Computed properties of FeHf2Si2 (Immm)

This crystal was derived from FeTi2Si2 (Immm) by replacing Ti by Hf.

The geometry is from r2SCAN (our DFT code, 500 eV cutoff) under symmetry constraints. Values from the hybrid HSE06 (our DFT code), PBEsol (our DFT code) and the machine-learned potential SevenNet-0 follow a separate relaxation.

Computing times, on virtual CPUs of a shared Intel Xeon server
Method | k-points | One run
r2SCAN (our DFT code) | 12×12×12 | 3.6 min on 1 CPU
r2SCAN (VASP) | 12×12×12 | not given
PBEsol (our DFT code) | 12×12×12 | 2.6 min on 1 CPU
TM (VASP) | 12×12×12 | not given
r2SCAN (our DFT code, second run) | 12×12×12 | 1.8 min on 1 CPU
HSE06 (our DFT code) | 10×10×10 | 59 s on 8 CPUs
SevenNet-0 | n/a | under 1 s on 1 CPU
One run is the wall time to compute the 5-atom cell from scratch, at fixed geometry with those k-points, plus any analysis of its bands, orbitals and charges, which differs between methods.

The properties listed below are for a state with no moment on Fe. HSE06 tends to make a metal's bands too wide and its moments too large, so a GGA is often nearer to measurement. The density of states is a broadened average over interpolated bands, and can be 20% or more from the value at the Fermi level itself.

The crystal is orthorhombic (Immm). Its primitive cell in extended XYZ format, in Å:
5
Lattice="4.0527 2.5531 1.8511 4.0527 -2.5531 -1.8511 -4.0527 2.5531 -1.8511" pbc="T T T"
Si 0 1.329 0
Si 0 3.778 0
Hf 2.386 0 0
Hf 5.72 0 0
Fe 0 0 -1.851

At 0 K, PBEsol finds no imaginary vibration at the zone centre.

Formation energy (eV/atom): r2SCAN gives −0.700, HSE06 gives −0.518, PBEsol gives −0.854, SevenNet-0 gives −0.787
Volume per atom (Å³): r2SCAN gives 15.32, HSE06 gives 15.30, PBEsol gives 15.14, SevenNet-0 gives 15.65
Bulk modulus (GPa): r2SCAN gives 184, PBEsol gives 184, SevenNet-0 gives 167
Density of states at E_F (states/eV per atom): r2SCAN gives 0.58, HSE06 gives 0.48, PBEsol gives 0.60
Shear modulus (GPa): r2SCAN gives 120, PBEsol gives 117, SevenNet-0 gives 62
Debye temperature from elasticity (K): r2SCAN gives 456, PBEsol gives 450, SevenNet-0 gives 335
Highest phonon at Γ (cm⁻¹): PBEsol gives 451, SevenNet-0 gives 412

It has no band gap in r2SCAN, and the states at the Fermi level are mainly Fe d and Hf d. It has none in HSE06 either.